Relaxed structures: Ga7PAs5Sb

In Ga7PAs5Sb, every Ga atom was replaced by Al or In. Each began in the structure of Ga7PAs5Sb, and the atoms and the lattice relaxed within its symmetry.

Ga7PAs5Sb (R3m), relaxed in r2SCAN:
{"group": "R3m", "cell": {"a": 4.033, "c": 69.2}, "sites": [["As", "3a", 0, 0, 0.107], ["As", "3a", 0, 0, 0.2485], ["As", "3a", 0, 0, 0.3933], ["As", "3a", 0, 0, 0.5347], ["As", "3a", 0, 0, 0.8208], ["Ga", "3a", 0, 0, 0.0035], ["Ga", "3a", 0, 0, 0.1425], ["Ga", "3a", 0, 0, 0.2837], ["Ga", "3a", 0, 0, 0.4287], ["Ga", "3a", 0, 0, 0.5701], ["Ga", "3a", 0, 0, 0.7149], ["Ga", "3a", 0, 0, 0.8563], ["P", "3a", 0, 0, 0.6807], ["Sb", "3a", 0, 0, 0.9653]]}

Ga7PAs5Sb (R3m), relaxed in PBEsol:
{"group": "R3m", "cell": {"a": 4.027, "c": 69.09}, "sites": [["As", "3a", 0, 0, 0.1792], ["As", "3a", 0, 0, 0.4654], ["As", "3a", 0, 0, 0.6068], ["As", "3a", 0, 0, 0.7516], ["As", "3a", 0, 0, 0.893], ["Ga", "3a", 0, 0, 0.1437], ["Ga", "3a", 0, 0, 0.2852], ["Ga", "3a", 0, 0, 0.4299], ["Ga", "3a", 0, 0, 0.5713], ["Ga", "3a", 0, 0, 0.7163], ["Ga", "3a", 0, 0, 0.8575], ["Ga", "3a", 0, 0, 0.9962], ["P", "3a", 0, 0, 0.3194], ["Sb", "3a", 0, 0, 0.0345]]}

Al7PAs5Sb (R3m), relaxed in r2SCAN (doubtful: two programs disagree under PBEsol):
{"group": "R3m", "cell": {"a": 4.043, "c": 69.441}, "sites": [["Al", "3a", 0, 0, 0.0038], ["Al", "3a", 0, 0, 0.1425], ["Al", "3a", 0, 0, 0.2835], ["Al", "3a", 0, 0, 0.4288], ["Al", "3a", 0, 0, 0.5699], ["Al", "3a", 0, 0, 0.715], ["Al", "3a", 0, 0, 0.8562], ["As", "3a", 0, 0, 0.1071], ["As", "3a", 0, 0, 0.2482], ["As", "3a", 0, 0, 0.3934], ["As", "3a", 0, 0, 0.5345], ["As", "3a", 0, 0, 0.8208], ["P", "3a", 0, 0, 0.6808], ["Sb", "3a", 0, 0, 0.9656]]}

Al7PAs5Sb (R3m), relaxed in PBEsol (doubtful: two programs disagree under PBEsol):
{"group": "R3m", "cell": {"a": 4.038, "c": 69.352}, "sites": [["Al", "3a", 0, 0, 0.0039], ["Al", "3a", 0, 0, 0.1425], ["Al", "3a", 0, 0, 0.2836], ["Al", "3a", 0, 0, 0.4287], ["Al", "3a", 0, 0, 0.57], ["Al", "3a", 0, 0, 0.715], ["Al", "3a", 0, 0, 0.8562], ["As", "3a", 0, 0, 0.107], ["As", "3a", 0, 0, 0.2482], ["As", "3a", 0, 0, 0.3933], ["As", "3a", 0, 0, 0.5345], ["As", "3a", 0, 0, 0.8208], ["P", "3a", 0, 0, 0.6807], ["Sb", "3a", 0, 0, 0.9657]]}

In7PAs5Sb (R3m), relaxed in r2SCAN:
{"group": "R3m", "cell": {"a": 4.343, "c": 74.603}, "sites": [["As", "3a", 0, 0, 0.1792], ["As", "3a", 0, 0, 0.4654], ["As", "3a", 0, 0, 0.6067], ["As", "3a", 0, 0, 0.7516], ["As", "3a", 0, 0, 0.893], ["In", "3a", 0, 0, 0.1437], ["In", "3a", 0, 0, 0.285], ["In", "3a", 0, 0, 0.4299], ["In", "3a", 0, 0, 0.5713], ["In", "3a", 0, 0, 0.7163], ["In", "3a", 0, 0, 0.8575], ["In", "3a", 0, 0, 0.9965], ["P", "3a", 0, 0, 0.3195], ["Sb", "3a", 0, 0, 0.0345]]}

In7PAs5Sb (R3m), relaxed in PBEsol:
{"group": "R3m", "cell": {"a": 4.325, "c": 74.307}, "sites": [["As", "3a", 0, 0, 0.107], ["As", "3a", 0, 0, 0.2485], ["As", "3a", 0, 0, 0.3932], ["As", "3a", 0, 0, 0.5346], ["As", "3a", 0, 0, 0.8208], ["In", "3a", 0, 0, 0.0036], ["In", "3a", 0, 0, 0.1425], ["In", "3a", 0, 0, 0.2837], ["In", "3a", 0, 0, 0.4287], ["In", "3a", 0, 0, 0.5701], ["In", "3a", 0, 0, 0.7149], ["In", "3a", 0, 0, 0.8563], ["P", "3a", 0, 0, 0.6805], ["Sb", "3a", 0, 0, 0.9656]]}

Al7PAs5Sb (R3m), held on the lattice of Ga7PAs5Sb, relaxed in r2SCAN:
{"group": "R3m", "cell": {"a": 4.033, "c": 69.202}, "sites": [["Al", "3a", 0, 0, 0.1438], ["Al", "3a", 0, 0, 0.285], ["Al", "3a", 0, 0, 0.4301], ["Al", "3a", 0, 0, 0.5712], ["Al", "3a", 0, 0, 0.7165], ["Al", "3a", 0, 0, 0.8575], ["Al", "3a", 0, 0, 0.9961], ["As", "3a", 0, 0, 0.1792], ["As", "3a", 0, 0, 0.4655], ["As", "3a", 0, 0, 0.6066], ["As", "3a", 0, 0, 0.7519], ["As", "3a", 0, 0, 0.8929], ["P", "3a", 0, 0, 0.3192], ["Sb", "3a", 0, 0, 0.0344]]}

Al7PAs5Sb (R3m), held on the lattice of Ga7PAs5Sb, relaxed in PBEsol:
{"group": "R3m", "cell": {"a": 4.027, "c": 69.089}, "sites": [["Al", "3a", 0, 0, 0.1438], ["Al", "3a", 0, 0, 0.285], ["Al", "3a", 0, 0, 0.43], ["Al", "3a", 0, 0, 0.5713], ["Al", "3a", 0, 0, 0.7165], ["Al", "3a", 0, 0, 0.8575], ["Al", "3a", 0, 0, 0.9961], ["As", "3a", 0, 0, 0.1793], ["As", "3a", 0, 0, 0.4655], ["As", "3a", 0, 0, 0.6067], ["As", "3a", 0, 0, 0.7518], ["As", "3a", 0, 0, 0.893], ["P", "3a", 0, 0, 0.3193], ["Sb", "3a", 0, 0, 0.0342]]}
